Monoclinic HoSc3V4Si4 from first principles

The starting structure is that of LuSc3Mn4Si4 (Pm), with Lu replaced by Ho, and Mn replaced by V.

Method
VASP relaxed the atoms and the lattice in PBE, with PBE PAW potentials (Si, Sc_sv, V_pv, Ho_3), a 520 eV cutoff, Gaussian smearing of 0.1 eV and 4×7×3 k-points along the computed cell's own vectors. The spins are collinear and spin–orbit coupling is left out, so no moment has an orbital part. An atom's moment is the part within a sphere round it, so the atoms' moments needn't add up to the cell's. In a test, such moments on V to Ni lay typically 0.2 to 0.4 μB from measured ordered moments.

Computing times, on virtual CPUs of a shared Intel Xeon server
Method | k-points | Work | Runs | Total CPU time
PBE (VASP) | 4×7×3 | 1 cell of 12 atoms, relaxed | 6 | 27 h
A total includes any relaxation, mostly from another method's geometry, and further runs for band edges, spin states, other properties or references, whose cells and meshes can differ.

The 4f electrons of Ho are frozen in the core, as in Ho³⁺, so no computed moment includes theirs. By Hund's rules the free ion has 10 μB, from spin and orbit together, and a crystal's field can lower that. The PBE formation energy is against the pure elements, each relaxed by the same method, and has no fitted corrections. In a test on known compounds, such values lay typically 0.05 eV per atom from measured enthalpies, and over 0.18 in one case of ten. It doesn't show whether the crystal is stable against other compounds.

Results
Property | Method and value
Net spin moment of the 12-atom cell, without the 4f electrons of Ho | PBE gives 0.53 μB
Formation energy | PBE gives −0.547 eV/atom
Volume | PBE gives 17.16 Å³ per atom

In PBE the state given has antiparallel spins that don't cancel, and no gap or one of under 0.1 eV. Its spins started with sizes of 2.5 μB on V. The crystal was first relaxed from a start with parallel spins, and one other pattern of signs was then tried at that geometry. That ended with much the same moments as the first. An order that wasn't tried may lie lower. The relaxation kept the symmetry of the atoms and their starting spins. Any distortions of under 0.02 Å were then averaged out.

Structure
The crystal is monoclinic (Pm). Its 12-atom cell in fractional coordinates:
a, b, c = 6.952, 3.65, 8.117 Å; α, β, γ = 90°, 90.34°, 90°
Si 0.7584 0 0.1446
Si 0.2566 0 0.3648
Si 0.2355 0.5 0.8647
Si 0.7484 0.5 0.6248
Sc 0.0451 0 0.6669
Sc 0.4534 0.5 0.1731
Sc 0.9603 0.5 0.3309
V 0.6171 0 0.4432
V 0.1127 0 0.0536
V 0.3826 0.5 0.5502
V 0.8824 0.5 0.9508
Ho 0.5474 0 0.8324

Spin moments in μB, without the 4f electrons of Ho, in the same order of atoms:
PBE: −0.01 0.00 0.01 −0.01 0.02 −0.04 0.00 0.09 −0.60 0.14 0.78 0.07